Relaxed structures: K2AgSbCl6

In K2AgSbCl6, every Ag atom was replaced by Li, Na, Cu or Au. Each began in the structure of K2AgSbCl6, and the atoms and the lattice relaxed within its symmetry.

K2AgSbCl6 (Fm-3m), unstable to distortion according to a learned potential, relaxed in RPBE (SIESTA):
{"group": "Fm-3m", "cell": {"a": 10.962}, "sites": [["Ag", "4b", 0, 0, 0.5], ["Cl", "24e", 0, 0, 0.2466], ["K", "8c", 0.25, 0.25, 0.25], ["Sb", "4a", 0, 0, 0]]}

K2LiSbCl6 (Fm-3m), unstable to distortion according to a learned potential, relaxed in r2SCAN (VASP):
{"group": "Fm-3m", "cell": {"a": 10.284}, "sites": [["Cl", "24e", 0, 0, 0.2554], ["K", "8c", 0.25, 0.25, 0.25], ["Li", "4b", 0, 0, 0.5], ["Sb", "4a", 0, 0, 0]]}

K2LiSbCl6 (Fm-3m), unstable to distortion according to a learned potential, relaxed in PBEsol (GPAW):
{"group": "Fm-3m", "cell": {"a": 10.223}, "sites": [["Cl", "24e", 0, 0, 0.2556], ["K", "8c", 0.25, 0.25, 0.25], ["Li", "4b", 0, 0, 0.5], ["Sb", "4a", 0, 0, 0]]}

K2LiSbCl6 (Fm-3m), unstable to distortion according to a learned potential, relaxed in RPBE (SIESTA):
{"group": "Fm-3m", "cell": {"a": 10.705}, "sites": [["Cl", "24e", 0, 0, 0.2524], ["K", "8c", 0.25, 0.25, 0.25], ["Li", "4b", 0, 0, 0.5], ["Sb", "4a", 0, 0, 0]]}

K2NaSbCl6 (Fm-3m), unstable to distortion according to a learned potential, relaxed in r2SCAN (VASP):
{"group": "Fm-3m", "cell": {"a": 10.604}, "sites": [["Cl", "24e", 0, 0, 0.2478], ["K", "8c", 0.25, 0.25, 0.25], ["Na", "4b", 0, 0, 0.5], ["Sb", "4a", 0, 0, 0]]}

K2NaSbCl6 (Fm-3m), unstable to distortion according to a learned potential, relaxed in PBEsol (GPAW):
{"group": "Fm-3m", "cell": {"a": 10.565}, "sites": [["Cl", "24e", 0, 0, 0.2474], ["K", "8c", 0.25, 0.25, 0.25], ["Na", "4b", 0, 0, 0.5], ["Sb", "4a", 0, 0, 0]]}

K2NaSbCl6 (Fm-3m), unstable to distortion according to a learned potential, relaxed in RPBE (SIESTA):
{"group": "Fm-3m", "cell": {"a": 11.033}, "sites": [["Cl", "24e", 0, 0, 0.2449], ["K", "8c", 0.25, 0.25, 0.25], ["Na", "4b", 0, 0, 0.5], ["Sb", "4a", 0, 0, 0]]}

K2CuSbCl6 (Fm-3m), unstable to distortion according to a learned potential, relaxed in RPBE (SIESTA):
{"group": "Fm-3m", "cell": {"a": 10.614}, "sites": [["Cl", "24e", 0, 0, 0.2562], ["Cu", "4b", 0, 0, 0.5], ["K", "8c", 0.25, 0.25, 0.25], ["Sb", "4a", 0, 0, 0]]}

K2AuSbCl6 (Fm-3m), unstable to distortion according to a learned potential, relaxed in r2SCAN (VASP):
{"group": "Fm-3m", "cell": {"a": 10.575}, "sites": [["Au", "4b", 0, 0, 0.5], ["Cl", "24e", 0, 0, 0.2491], ["K", "8c", 0.25, 0.25, 0.25], ["Sb", "4a", 0, 0, 0]]}

K2AuSbCl6 (Fm-3m), unstable to distortion according to a learned potential, relaxed in PBEsol (GPAW):
{"group": "Fm-3m", "cell": {"a": 10.48}, "sites": [["Au", "4b", 0, 0, 0.5], ["Cl", "24e", 0, 0, 0.2503], ["K", "8c", 0.25, 0.25, 0.25], ["Sb", "4a", 0, 0, 0]]}

K2AuSbCl6 (Fm-3m), unstable to distortion according to a learned potential, relaxed in RPBE (SIESTA):
{"group": "Fm-3m", "cell": {"a": 10.958}, "sites": [["Au", "4b", 0, 0, 0.5], ["Cl", "24e", 0, 0, 0.2469], ["K", "8c", 0.25, 0.25, 0.25], ["Sb", "4a", 0, 0, 0]]}

K2AuSbCl6 (Fm-3m), held on the lattice of K2AgSbCl6, relaxed in r2SCAN (VASP):
{"group": "Fm-3m", "cell": {"a": 10.574}, "sites": [["Au", "4b", 0, 0, 0.5], ["Cl", "24e", 0, 0, 0.2492], ["K", "8c", 0.25, 0.25, 0.25], ["Sb", "4a", 0, 0, 0]]}

K2AuSbCl6 (Fm-3m), held on the lattice of K2AgSbCl6, relaxed in PBEsol (GPAW):
{"group": "Fm-3m", "cell": {"a": 10.465}, "sites": [["Au", "4b", 0, 0, 0.5], ["Cl", "24e", 0, 0, 0.2504], ["K", "8c", 0.25, 0.25, 0.25], ["Sb", "4a", 0, 0, 0]]}

K2AuSbCl6 (Fm-3m), held on the lattice of K2AgSbCl6, relaxed in RPBE (SIESTA):
{"group": "Fm-3m", "cell": {"a": 10.965}, "sites": [["Au", "4b", 0, 0, 0.5], ["Cl", "24e", 0, 0, 0.2468], ["K", "8c", 0.25, 0.25, 0.25], ["Sb", "4a", 0, 0, 0]]}
